Relaxed structures: GaBP2

The amount of Si in GaBP2 was varied, by putting it in place of one B atom in cells of 32 and 16 atoms. In each cell the atoms and the lattice relaxed.

Si substituting for B in GaBP2 (P-4m2), 12.5% Si, relaxed in r2SCAN (VASP):
{"group": "I-42m", "cell": {"a": 9.983, "c": 10.278}, "sites": [["B", "2b", 0, 0, 0.5], ["B", "4c", 0, 0.5, 0], ["B", "8i", 0.244, 0.244, 0.4999], ["Ga", "16j", 0.0022, 0.2536, 0.2521], ["P", "8i", 0.122, 0.122, 0.3945], ["P", "8i", 0.1385, 0.1385, 0.8861], ["P", "16j", 0.1242, 0.3752, 0.6039], ["Si", "2a", 0, 0, 0]]}

Si substituting for B in GaBP2 (P-4m2), 12.5% Si, relaxed in PBEsol (VASP):
{"group": "I-42m", "cell": {"a": 9.944, "c": 10.252}, "sites": [["B", "2b", 0, 0, 0.5], ["B", "4c", 0, 0.5, 0], ["B", "8i", 0.2435, 0.2435, 0.5001], ["Ga", "16j", 0.0025, 0.2539, 0.2519], ["P", "8i", 0.1218, 0.1218, 0.3952], ["P", "8i", 0.1395, 0.1395, 0.8862], ["P", "16j", 0.1241, 0.3751, 0.6029], ["Si", "2a", 0, 0, 0]]}

Si substituting for B in GaBP2 (P-4m2), 25% Si, relaxed in r2SCAN (VASP):
{"group": "I-4m2", "cell": {"a": 7.141, "c": 10.315}, "sites": [["B", "2c", 0, 0.5, 0.25], ["B", "4e", 0, 0, 0.2487], ["Ga", "8g", 0.2467, 0.2467, 0], ["P", "8i", 0, 0.2302, 0.6385], ["P", "8i", 0, 0.2509, 0.1455], ["Si", "2d", 0, 0.5, 0.75]]}

Si substituting for B in GaBP2 (P-4m2), 25% Si, relaxed in PBEsol (VASP):
{"group": "I-4m2", "cell": {"a": 7.113, "c": 10.291}, "sites": [["B", "2c", 0, 0.5, 0.25], ["B", "4e", 0, 0, 0.2486], ["Ga", "8g", 0.2459, 0.2459, 0], ["P", "8i", 0, 0.229, 0.6382], ["P", "8i", 0, 0.2509, 0.1468], ["Si", "2d", 0, 0.5, 0.75]]}

Si substituting for B in GaBP2 (P-4m2), 25% Si, relaxed in LDA (GPAW):
{"group": "I-4m2", "cell": {"a": 7.088, "c": 10.298}, "sites": [["B", "2c", 0, 0.5, 0.25], ["B", "4e", 0, 0, 0.2486], ["Ga", "8g", 0.2458, 0.2458, 0], ["P", "8i", 0, 0.2286, 0.6392], ["P", "8i", 0, 0.2509, 0.1479], ["Si", "2d", 0, 0.5, 0.75]]}
